AuAsTe (C2/c)

AuAsTe was modelled from AuSbTe (C2/c) by replacing Sb by As.

How was it computed?
Our DFT code relaxed the cell in HSE06, with our DFT code's soft PAW datasets, plane waves to 420 eV, Gaussian smearing of 0.1 eV. That geometry also served for r2SCAN+SOC (our DFT code). A copy was also relaxed with r2SCAN (our DFT code) and the machine-learned potential PET-OMAD-S.

Computing times, on virtual CPUs of a shared AMD EPYC server
Method | k-points | One run
HSE06 (our DFT code) | 8×8×3 | 60 s on 16 CPUs
r2SCAN (our DFT code) | 8×8×3 | 1.7 min on 2 CPUs
rMS-RPBEl (VASP) | 8×8×3 | not given
r2SCAN+SOC (our DFT code) | 8×8×3 | 1.7 min on 8 CPUs
HISS (our DFT code) | 4×4×2 | 2.2 min on 2 CPUs
PET-OMAD-S | n/a | under 1 s on 1 CPU
One run is the wall time to compute the 12-atom cell from scratch, at fixed geometry with those k-points, plus any analysis of its bands, orbitals and charges, which differs between methods. Semilocal runs correct the energies, forces and stresses of HISS (our DFT code) for a coarse k-mesh, and a single run's time leaves them out.

Where are the atoms?
The crystal is monoclinic, C2/c (No. 15), with a = 11.419 Å, b = 4.741 Å, c = 12.171 Å, β = 102.5°. Its sites are As 8f (0.4692, 0.305, 0.0767); Te 8f (0.1981, 0.092, 0.3556); Au 8f (0.1315, 0.174, 0.1298).

What is known of its stability?
At 0 K, PET-OMAD-S finds no imaginary vibration in a supercell of 48 atoms.

What does the calculation predict?
Property | Method and value
Band gap (eV) | HSE06 gives 1.02, r2SCAN gives 0.56, r2SCAN+SOC gives 0.75
Formation energy (eV/atom) | HSE06 gives −0.076, r2SCAN gives −0.074, PET-OMAD-S gives −0.035
Volume per atom (Å³) | HSE06 gives 26.81, r2SCAN gives 26.21, PET-OMAD-S gives 23.79
Bulk modulus (GPa) | PET-OMAD-S gives 40
Harmonic-mean hole mass (m_e) | r2SCAN gives 0.24

In HSE06 the gap is indirect. PBEsol in our DFT code disagrees on the band gap, giving 0.04 eV.